Relaxed structures: Al3GaAs4

Biaxial strain was applied to Al3GaAs4 in the (111) plane. Positive strain is tensile. The atoms and the rest of the lattice relaxed, so that the only stress is the imposed one.

Al3GaAs4 (P-43m), relaxed in PBE (GPAW):
{"group": "P-43m", "cell": {"a": 5.743}, "sites": [["Al", "3d", 0, 0, 0.5], ["As", "4e", 0.2487, 0.2487, 0.7513], ["Ga", "1b", 0.5, 0.5, 0.5]]}

Al3GaAs4 (P-43m), +1.5% biaxial strain in the (111) plane, relaxed in PBE (GPAW):
{"group": "R3m", "cell": {"a": 8.244, "c": 9.878}, "sites": [["Al", "9b", 0.0001, 0.5, 0.501], ["As", "3a", 0, 0, 0.2476], ["As", "9b", 0.1675, 0.335, 0.5828], ["Ga", "3a", 0, 0, 0.5008]]}

Al3GaAs4 (P-43m), +3% biaxial strain in the (111) plane, relaxed in PBE (GPAW):
{"group": "R3m", "cell": {"a": 8.366, "c": 9.812}, "sites": [["Al", "9b", 0.0001, 0.5001, 0.502], ["As", "3a", 0, 0, 0.2465], ["As", "9b", 0.1675, 0.335, 0.582], ["Ga", "3a", 0, 0, 0.5016]]}

Al3GaAs4 (P-43m), +4.5% biaxial strain in the (111) plane, relaxed in PBE (GPAW):
{"group": "R3m", "cell": {"a": 8.488, "c": 9.75}, "sites": [["Al", "9b", 0.0002, 0.5001, 0.5029], ["As", "3a", 0, 0, 0.2456], ["As", "9b", 0.1675, 0.3351, 0.5812], ["Ga", "3a", 0, 0, 0.5023]]}

Al3GaAs4 (P-43m), +4.5% biaxial strain in the (111) plane, other dimensions held, relaxed in PBE (GPAW):
{"group": "R3m", "cell": {"a": 8.488, "c": 9.948}, "sites": [["Al", "9b", 0.0002, 0.5001, 0.5018], ["As", "3a", 0, 0, 0.2467], ["As", "9b", 0.1676, 0.3351, 0.5822], ["Ga", "3a", 0, 0, 0.5013]]}
